Computed properties of SrCa5Zn4Ga2 (P3m1)

SrCa5Zn4Ga2 was derived from Ca3Zn2Ga (P-3m1) by replacing 16.7% of the Ca by Sr in an ordered pattern.

r2SCAN: meta-GGA DFT (VASP), gave the structure
PBEsol: plane-wave DFT (VASP), relaxed for itself
MACE-MPA-0: machine-learned potential, relaxed for itself

Computing times, on virtual CPUs of a shared Intel Xeon server
Method | k-points | One run
r2SCAN (VASP) | 7×7×3 | 3.3 min on 16 CPUs
PBEsol (VASP) | 7×7×3 | 3.4 min on 2 CPUs
MACE-MPA-0 | n/a | under 1 s on 1 CPU
One run is the wall time to compute the 12-atom cell from scratch, at fixed geometry with those k-points, plus any analysis of its bands, orbitals and charges, which differs between methods.

The density of states is a broadened average over interpolated bands, and can be 20% or more from the value at the Fermi level itself.

data_SrCa5Zn4Ga2
_symmetry_space_group_name_H-M 'P3m1'
_symmetry_Int_Tables_number 156
_cell_length_a 5.223
_cell_length_b 5.223
_cell_length_c 12.8
_cell_angle_alpha 90
_cell_angle_beta 90
_cell_angle_gamma 120
loop_
_atom_site_label
_atom_site_fract_x
_atom_site_fract_y
_atom_site_fract_z
Sr1 0 0 0.2491
Ca1 0 0 0.7517
Ca2 0.3333 0.6667 0.0784
Ca3 0.6667 0.3333 0.9161
Ca4 0.3333 0.6667 0.5856
Ca5 0.6667 0.3333 0.4191
Zn1 0 0 0.9958
Zn2 0 0 0.5057
Zn3 0.3333 0.6667 0.3372
Zn4 0.6667 0.3333 0.6684
Ga1 0.3333 0.6667 0.8299
Ga2 0.6667 0.3333 0.163

Method | Formation energy (eV/atom) | Volume per atom (Å³) | Bulk modulus (GPa) | Density of states within 0.4 eV of E_F (states/eV per atom)
r2SCAN | −0.301 | 25.20 | n/a | 0.57
PBEsol | −0.278 | 24.33 | n/a | 0.60
MACE-MPA-0 | −0.306 | 25.84 | 30 | n/a

It has no band gap in r2SCAN, and the states at the Fermi level are mainly Zn p, Ca d and Ga p.

At 0 K, MACE-MPA-0 finds no imaginary vibration in a supercell of 48 atoms. Its r2SCAN energy of mixing from Ca3Zn2Ga and Sr3Zn2Ga in the P-3m1 structure is +11 meV/atom.